Relaxed structures: Ge5Si

One point defect at a time was put into Ge5Si: Ge vacancy (site 1 of 5); Ge vacancy (site 2 of 5). The perfect cell has 36 atoms. Its lattice was held, and the atoms relaxed.

Ge5Si (P63mc), relaxed in LDA (CP2K):
{"group": "P6_3mc", "cell": {"a": 3.91, "c": 19.381}, "sites": [["Ge", "2b", "1/3", "2/3", 0.1884], ["Ge", "2b", "1/3", "2/3", 0.3139], ["Ge", "2b", "1/3", "2/3", 0.5204], ["Ge", "2b", "1/3", "2/3", 0.6457], ["Ge", "2b", "1/3", "2/3", 0.9774], ["Si", "2b", "1/3", "2/3", 0.8542]]}

A neutral Ge vacancy (site 1 of 5) in Ge5Si (P63mc), 36-atom cell, spin-polarized, relaxed in PBE (GPAW):
{"group": "P31m", "cell": {"a": 6.973, "c": 19.917}, "sites": [["Ge", "1a", 0, 0, 0.1861], ["Ge", "1a", 0, 0, 0.3118], ["Ge", "1a", 0, 0, 0.5228], ["Ge", "1a", 0, 0, 0.8712], ["Ge", "2b", "1/3", "2/3", 0.1785], ["Ge", "2b", "1/3", "2/3", 0.3066], ["Ge", "2b", "1/3", "2/3", 0.525], ["Ge", "2b", "1/3", "2/3", 0.8585], ["Ge", "2b", "1/3", "2/3", 0.9844], ["Ge", "3c", 0, 0.6637, 0.3529], ["Ge", "3c", 0, 0.6647, 0.4799], ["Ge", "3c", 0, 0.6696, 0.6889], ["Ge", "3c", 0, 0.673, 0.8164], ["Ge", "3c", 0, 0.7213, 0.0147], ["Si", "1a", 0, 0, 0.6467], ["Si", "2b", "1/3", "2/3", 0.6492], ["Si", "3c", 0, 0.6743, 0.1396]]}

A neutral Ge vacancy (site 2 of 5) in Ge5Si (P63mc), 36-atom cell, spin-polarized, relaxed in PBE (GPAW):
{"group": "P31m", "cell": {"a": 6.973, "c": 19.917}, "sites": [["Ge", "1a", 0, 0, 0.0246], ["Ge", "1a", 0, 0, 0.3544], ["Ge", "1a", 0, 0, 0.4808], ["Ge", "1a", 0, 0, 0.6934], ["Ge", "2b", "1/3", "2/3", 0.0173], ["Ge", "2b", "1/3", "2/3", 0.3561], ["Ge", "2b", "1/3", "2/3", 0.4829], ["Ge", "2b", "1/3", "2/3", 0.6904], ["Ge", "2b", "1/3", "2/3", 0.8168], ["Ge", "3c", 0, 0.2747, 0.846], ["Ge", "3c", 0, 0.3256, 0.9734], ["Ge", "3c", 0, 0.3309, 0.5268], ["Ge", "3c", 0, 0.3351, 0.3115], ["Ge", "3c", 0, 0.3358, 0.1843], ["Si", "1a", 0, 0, 0.1468], ["Si", "2b", "1/3", "2/3", 0.142], ["Si", "3c", 0, 0.3326, 0.6507]]}

A neutral Ge vacancy (site 2 of 5) in Ge5Si (P63mc), 36-atom cell, spin-polarized, relaxed in LDA (CP2K):
{"group": "P31m", "cell": {"a": 6.772, "c": 19.381}, "sites": [["Ge", "1a", 0, 0, 0.0241], ["Ge", "1a", 0, 0, 0.3543], ["Ge", "1a", 0, 0, 0.4804], ["Ge", "1a", 0, 0, 0.6972], ["Ge", "2b", "1/3", "2/3", 0.0162], ["Ge", "2b", "1/3", "2/3", 0.3564], ["Ge", "2b", "1/3", "2/3", 0.4831], ["Ge", "2b", "1/3", "2/3", 0.6906], ["Ge", "2b", "1/3", "2/3", 0.8167], ["Ge", "3c", 0, 0.272, 0.8452], ["Ge", "3c", 0, 0.325, 0.9728], ["Ge", "3c", 0, 0.3303, 0.5267], ["Ge", "3c", 0, 0.3353, 0.3116], ["Ge", "3c", 0, 0.3361, 0.1847], ["Si", "1a", 0, 0, 0.1467], ["Si", "2b", "1/3", "2/3", 0.1416], ["Si", "3c", 0, 0.3307, 0.6513]]}
